Relaxed structures: CoNi5S8

The amount of Se in CoNi5S8 was varied, by putting it in place of one S atom (next to 4 Ni) in cells of 28 and 14 atoms. In each cell the atoms and the lattice relaxed.

CoNi5S8 (F-43m), relaxed in r2SCAN+rVV10:
{"group": "F-43m", "cell": {"a": 9.326}, "sites": [["Co", "4c", 0.25, 0.25, 0.25], ["Ni", "4a", 0, 0, 0], ["Ni", "16e", 0.1248, 0.1248, 0.6248], ["S", "16e", 0.1188, 0.1188, 0.3812], ["S", "16e", 0.1329, 0.1329, 0.8671]]}

CoNi5S8 (F-43m), relaxed in HSE06:
{"group": "F-43m", "cell": {"a": 9.295}, "sites": [["Co", "4c", 0.25, 0.25, 0.25], ["Ni", "4a", 0, 0, 0], ["Ni", "16e", 0.1248, 0.1248, 0.6248], ["S", "16e", 0.1184, 0.1184, 0.3816], ["S", "16e", 0.1337, 0.1337, 0.8663]]}

CoNi5S8 (F-43m), relaxed in HSE12s:
{"group": "F-43m", "cell": {"a": 9.278}, "sites": [["Co", "4c", 0.25, 0.25, 0.25], ["Ni", "4a", 0, 0, 0], ["Ni", "16e", 0.1249, 0.1249, 0.6249], ["S", "16e", 0.1184, 0.1184, 0.3816], ["S", "16e", 0.1338, 0.1338, 0.8662]]}

Se substituting for S (next to 4 Ni) in CoNi5S8 (F-43m), 6.25% Se, relaxed in r2SCAN:
28
Lattice="4.6971 0 -4.6971 4.6928 -0.0026 4.6928 0.0026 -9.3957 0.0026" pbc="T T T"
S 3.45 -8.15 -3.447
S 5.96 -3.429 -1.254
Ni 3.527 -8.281 -1.17
S 1.25 -8.15 -1.247
Se 3.479 -5.927 -1.218
Ni 5.873 -1.174 -1.177
S 5.812 -8.295 -1.116
S 3.581 -1.147 -1.116
Ni 0.001 -0.002 0.001
Ni 4.781 -4.609 0.084
S 3.581 -8.295 1.115
Ni 8.218 -5.876 1.119
S 1.103 -5.809 1.103
S 8.276 -3.589 1.1
S 5.81 -1.119 1.113
Ni 5.869 -8.229 1.172
Ni 1.17 -3.524 1.17
S 1.246 -1.251 1.246
Ni 3.52 -1.174 1.176
S 5.96 -5.955 1.263
S 3.443 -3.429 1.263
Co 2.328 -7.062 2.328
Co 7.034 -2.367 2.337
S 3.448 -1.242 3.448
Ni 5.816 -5.876 3.521
S 3.548 -5.814 3.548
Ni 3.519 -3.515 3.519
S 5.797 -3.589 3.579

Se substituting for S (next to 4 Ni) in CoNi5S8 (F-43m), 6.25% Se, relaxed in PBEsol:
28
Lattice="4.6517 0.0001 -4.6517 4.649 -0.0035 4.649 0.0034 -9.3121 0.0036" pbc="T T T"
S 3.416 -8.074 -3.41
Ni 3.494 -8.214 -1.158
S 1.242 -8.074 -1.235
Se 3.447 -5.876 -1.204
S 5.906 -3.394 -1.244
Ni 5.817 -1.162 -1.164
S 5.755 -8.224 -1.102
S 3.549 -1.138 -1.103
Ni 0.002 -0.002 0.002
Ni 4.741 -4.565 0.09
S 3.55 -8.224 1.103
S 1.091 -5.753 1.091
Ni 8.142 -5.826 1.104
S 8.2 -3.562 1.089
S 5.753 -1.107 1.102
Ni 5.814 -8.156 1.162
Ni 1.159 -3.493 1.159
S 1.237 -1.242 1.237
Ni 3.488 -1.162 1.165
S 5.908 -5.907 1.256
S 3.407 -3.394 1.254
Co 2.304 -6.999 2.304
Co 6.967 -2.349 2.316
S 3.414 -1.234 3.414
S 3.513 -5.758 3.513
Ni 5.756 -5.826 3.49
S 5.74 -3.563 3.549
Ni 3.487 -3.485 3.487

Se substituting for S (next to 4 Ni) in CoNi5S8 (F-43m), 6.25% Se, relaxed in r2SCAN+rVV10:
28
Lattice="4.6807 0 -4.6807 4.6764 -0.0031 4.6764 0.0031 -9.3627 0.0031" pbc="T T T"
S 3.44 -8.123 -3.435
Ni 3.515 -8.253 -1.165
S 1.246 -8.123 -1.241
Se 3.468 -5.905 -1.212
S 5.938 -3.418 -1.249
Ni 5.852 -1.17 -1.172
S 5.793 -8.266 -1.112
S 3.568 -1.144 -1.113
Ni 0.001 -0.002 0.001
Ni 4.765 -4.594 0.084
S 3.568 -8.266 1.112
Ni 8.19 -5.856 1.115
S 1.1 -5.789 1.1
S 8.246 -3.576 1.096
S 5.79 -1.116 1.11
Ni 5.849 -8.201 1.168
Ni 1.165 -3.512 1.165
S 1.241 -1.245 1.241
Ni 3.509 -1.17 1.172
S 5.939 -5.934 1.258
S 3.431 -3.418 1.258
Co 2.319 -7.038 2.319
Co 7.01 -2.36 2.329
S 3.437 -1.237 3.437
Ni 5.795 -5.856 3.509
S 3.535 -5.794 3.535
Ni 3.507 -3.504 3.507
S 5.777 -3.576 3.566

Se substituting for S (next to 4 Ni) in CoNi5S8 (F-43m), 6.25% Se, relaxed in HSE06:
28
Lattice="4.6712 0 -4.6712 4.6604 -0.0051 4.6604 0.0051 -9.3237 0.0051" pbc="T T T"
S 3.426 -8.083 -3.415
S 5.932 -3.401 -1.258
Ni 3.509 -8.216 -1.162
S 1.256 -8.083 -1.245
Se 3.453 -5.885 -1.218
Ni 5.837 -1.167 -1.173
S 5.775 -8.231 -1.107
S 3.564 -1.142 -1.107
Ni 0.002 -0.001 0.002
Ni 4.753 -4.574 0.081
S 3.564 -8.231 1.103
S 1.092 -5.766 1.092
Ni 8.168 -5.833 1.109
S 8.229 -3.563 1.083
S 5.769 -1.113 1.098
Ni 5.834 -8.167 1.163
Ni 1.161 -3.499 1.161
S 1.246 -1.246 1.246
Ni 3.499 -1.167 1.166
S 5.933 -5.915 1.261
S 3.413 -3.401 1.261
Co 2.31 -7.01 2.31
Co 6.99 -2.356 2.318
S 3.416 -1.239 3.416
S 3.526 -5.77 3.526
Ni 5.78 -5.833 3.497
Ni 3.495 -3.491 3.495
S 5.754 -3.563 3.557

Se substituting for S (next to 4 Ni) in CoNi5S8 (F-43m), 6.25% Se, relaxed in HSE12s:
28
Lattice="4.7224 0 -4.7224 4.6552 -0.0506 4.6552 0.0506 -9.3516 0.0506" pbc="T T T"
S 3.497 -8.131 -3.383
S 5.985 -3.443 -1.297
S 1.34 -8.131 -1.225
Se 3.482 -5.901 -1.241
Ni 5.893 -1.223 -1.19
Ni 3.579 -8.265 -1.143
S 3.634 -1.228 -1.088
S 5.825 -8.331 -1.037
Ni 0.082 -9.335 0.082
Ni 4.792 -4.595 0.069
S 8.304 -3.536 1.021
S 3.685 -8.331 1.102
Ni 8.2 -5.879 1.092
S 1.067 -5.711 1.067
S 5.783 -1.243 1.061
Ni 5.921 -8.26 1.199
Ni 1.17 -3.474 1.17
Ni 3.532 -1.223 1.171
S 5.989 -5.944 1.267
S 3.425 -3.443 1.262
S 1.278 -1.24 1.278
Co 2.279 -7.095 2.279
Co 7.025 -2.426 2.303
S 3.425 -1.263 3.425
Ni 5.815 -5.879 3.478
S 3.544 -5.784 3.544
Ni 3.492 -3.508 3.492
S 5.743 -3.536 3.582

Se substituting for S (next to 4 Ni) in CoNi5S8 (F-43m), 12.5% Se, relaxed in r2SCAN:
14
Lattice="-4.7145 0 4.7145 -0.0044 4.7101 4.7101 -4.7145 4.7145 0" pbc="T T T"
S -1.259 1.268 1.268
S -3.446 3.456 1.268
S -3.446 1.268 3.456
Ni -3.586 3.533 3.533
Se -1.225 3.489 3.489
Ni -5.896 5.843 3.533
S -5.866 3.563 3.563
S -3.612 5.817 3.592
Ni -9.343 4.801 4.801
Ni -5.896 3.533 5.843
S -3.612 3.592 5.817
S -5.836 5.817 5.817
Ni -3.544 5.885 5.885
Co -7.103 7.04 7.04

Se substituting for S (next to 4 Ni) in CoNi5S8 (F-43m), 12.5% Se, relaxed in PBEsol:
14
Lattice="-4.67 0 4.67 -0.0031 4.6669 4.6669 -4.67 4.67 0" pbc="T T T"
S -1.25 1.26 1.26
S -3.41 3.42 1.26
S -3.41 1.26 3.42
S -5.812 3.528 3.528
Ni -3.557 3.501 3.501
Se -1.212 3.458 3.458
Ni -5.839 5.782 3.501
S -3.58 5.76 3.562
Ni -9.25 4.76 4.76
Ni -5.839 3.501 5.782
S -3.58 3.562 5.76
S -5.778 5.76 5.76
Ni -3.509 5.831 5.831
Co -7.038 6.972 6.972

Se substituting for S (next to 4 Ni) in CoNi5S8 (F-43m), 12.5% Se, relaxed in r2SCAN+rVV10:
14
Lattice="-4.6982 0 4.6982 -0.0048 4.6934 4.6934 -4.6982 4.6982 0" pbc="T T T"
S -1.254 1.263 1.263
S -3.435 3.444 1.263
S -3.435 1.263 3.444
S -5.847 3.549 3.549
Ni -3.574 3.521 3.521
Se -1.22 3.479 3.479
Ni -5.875 5.822 3.521
S -3.599 5.797 3.579
Ni -9.31 4.785 4.785
Ni -5.875 3.521 5.822
S -3.599 3.579 5.797
S -5.817 5.797 5.797
Ni -3.532 5.864 5.864
Co -7.08 7.015 7.015

Se substituting for S (next to 4 Ni) in CoNi5S8 (F-43m), 12.5% Se, relaxed in HSE06:
14
Lattice="-4.6902 0 4.6902 -0.0196 4.6706 4.6706 -4.6902 4.6902 0" pbc="T T T"
S -1.262 1.267 1.267
S -3.423 3.429 1.267
S -3.423 1.267 3.429
S -5.837 3.543 3.543
Ni -3.572 3.51 3.51
Se -1.233 3.457 3.457
Ni -5.87 5.808 3.51
S -3.607 5.774 3.568
Ni -9.29 4.781 4.781
Ni -5.87 3.51 5.808
S -3.607 3.568 5.774
S -5.812 5.774 5.774
Ni -3.54 5.84 5.84
Co -7.085 6.986 6.986

Se substituting for S (next to 4 Ni) in CoNi5S8 (F-43m), 12.5% Se, relaxed in HSE12s:
14
Lattice="-4.7601 0 4.7601 -0.1219 4.6382 4.6382 -4.7601 4.7601 0" pbc="T T T"
S -1.291 1.289 1.289
S -3.471 3.469 1.289
S -3.471 1.289 3.469
Ni -3.654 3.521 3.521
Se -1.295 3.465 3.465
Ni -5.999 5.867 3.521
S -5.957 3.563 3.563
S -3.752 5.769 3.595
Ni -9.385 4.895 4.895
S -3.752 3.595 5.769
S -5.925 5.769 5.769
Ni -3.677 5.844 5.844
Ni -5.999 3.521 5.867
Co -7.334 6.946 6.946
